Relaxed structures: SnSiGe2

The amount of Ga in SnSiGe2 was varied, by putting it in place of one Sn atom in cells of 32 and 16 atoms. In each cell the atoms and the lattice relaxed.

Ga substituting for Sn in SnSiGe2 (P-4m2), 12.5% Ga, relaxed in r2SCAN (VASP):
{"group": "I-42m", "cell": {"a": 11.552, "c": 11.693}, "sites": [["Ga", "2a", 0, 0, 0], ["Ge", "8i", 0.1174, 0.1174, 0.8698], ["Ge", "8i", 0.1257, 0.1257, 0.3622], ["Ge", "16j", 0.1254, 0.374, 0.6379], ["Si", "16j", 0.0011, 0.2481, 0.7522], ["Sn", "2b", 0, 0, 0.5], ["Sn", "4c", 0, 0.5, 0], ["Sn", "8i", 0.2479, 0.2479, 0.9985]]}

Ga substituting for Sn in SnSiGe2 (P-4m2), 12.5% Ga, relaxed in PBEsol (VASP):
{"group": "I-42m", "cell": {"a": 11.533, "c": 11.66}, "sites": [["Ga", "2a", 0, 0, 0], ["Ge", "8i", 0.1171, 0.1171, 0.8699], ["Ge", "8i", 0.1257, 0.1257, 0.3621], ["Ge", "16j", 0.1255, 0.374, 0.638], ["Si", "16j", 0.0012, 0.2481, 0.7522], ["Sn", "2b", 0, 0, 0.5], ["Sn", "4c", 0, 0.5, 0], ["Sn", "8i", 0.2478, 0.2478, 0.9983]]}

Ga substituting for Sn in SnSiGe2 (P-4m2), 25% Ga, relaxed in r2SCAN (VASP):
{"group": "I-4m2", "cell": {"a": 8.111, "c": 11.702}, "sites": [["Ga", "2a", 0, 0, 0], ["Ge", "8i", 0, 0.2364, 0.1323], ["Ge", "8i", 0, 0.2523, 0.6377], ["Si", "8h", 0.2481, 0.2519, 0.25], ["Sn", "2b", 0, 0, 0.5], ["Sn", "4f", 0, 0.5, 0.0037]]}

Ga substituting for Sn in SnSiGe2 (P-4m2), 25% Ga, relaxed in PBEsol (VASP):
{"group": "I-4m2", "cell": {"a": 8.096, "c": 11.677}, "sites": [["Ga", "2a", 0, 0, 0], ["Ge", "8i", 0, 0.2357, 0.1323], ["Ge", "8i", 0, 0.2528, 0.6377], ["Si", "8h", 0.2479, 0.2521, 0.25], ["Sn", "2b", 0, 0, 0.5], ["Sn", "4f", 0, 0.5, 0.0044]]}
